TiFeNiAl (F-43m)

The starting structure is a calculated one from the Open Quantum Materials Database.

The geometry is from PBEsol (our DFT code, 420 eV cutoff) under symmetry constraints. Single-point runs followed with r2SCAN (VASP). Values from the machine-learned potential MACE-MPA-0 follow a separate relaxation.

Computing times, on virtual CPUs of a shared AMD EPYC server
Method | k-points | One run
PBEsol (our DFT code) | 11×11×11 | 24 s on 1 CPU
r2SCAN (VASP) | 11×11×11 | not given
v2-sregTM (VASP) | 11×11×11 | not given
MACE-MPA-0 | n/a | under 1 s on 1 CPU
PBEsol+DMFT (w2dynamics) | 10×10×10 | not given
One run is the wall time to compute the 4-atom cell from scratch, at fixed geometry with those k-points, plus any analysis of its bands, orbitals and charges, which differs between methods. DMFT's k-points and times are for primitive cells, which can have fewer atoms, and one run covers its bands and all the iterations of its loop.

The density of states is a broadened average over interpolated bands, and can be 20% or more from the value at the Fermi level itself. The spins were started parallel, and another order may lie lower.

data_TiFeNiAl
_symmetry_space_group_name_H-M 'F-43m'
_symmetry_Int_Tables_number 216
_cell_length_a 5.787
_cell_length_b 5.787
_cell_length_c 5.787
_cell_angle_alpha 90
_cell_angle_beta 90
_cell_angle_gamma 90
loop_
_atom_site_label
_atom_site_fract_x
_atom_site_fract_y
_atom_site_fract_z
Al1 0 0 0.5
Ti1 0 0 0
Fe1 0.25 0.25 0.25
Ni1 0.25 0.25 0.75

At 0 K, PBEsol finds no imaginary vibration at the zone centre.

Property | PBEsol | MACE-MPA-0 | r2SCAN
Formation energy (eV/atom) | −0.552 | −0.520 | n/a
Spin moment per atom (μB) | 0.09 | n/a | 0.25
Volume per atom (Å³) | 12.11 | 12.27 | n/a
Bulk modulus (GPa) | 186 | 186 | n/a
Density of states at E_F (states/eV per atom) | 0.78 | n/a | 0.36
Shear modulus (GPa) | 71 | 80 | n/a

It has no band gap in PBEsol, and the states at the Fermi level are mainly Fe d and Ni d. The force field EAM disagrees on the shear modulus, giving 33 GPa. The hybrid HSE06 in our DFT code has no result, as its electronic state failed the program's own checks. The hybrid HISS in our DFT code has no result, as its electronic state failed the program's own checks. Dynamical mean-field theory (PBEsol+DMFT in w2dynamics; U = 6.6 eV and J = 0.82 eV on Fe d; U = 8.5 eV and J = 0.93 eV on Ni d; U = 3.7 eV and J = 0.57 eV on Ti d) describes the paramagnet at 600 K. Such results depend on U and J. The paramagnet is a Fermi liquid. It has a mass enhancement of 1.5 and no large unscreened d moment.

A sample of this composition has been made, with a cell that fits Fm-3m (Yan et al., 2008).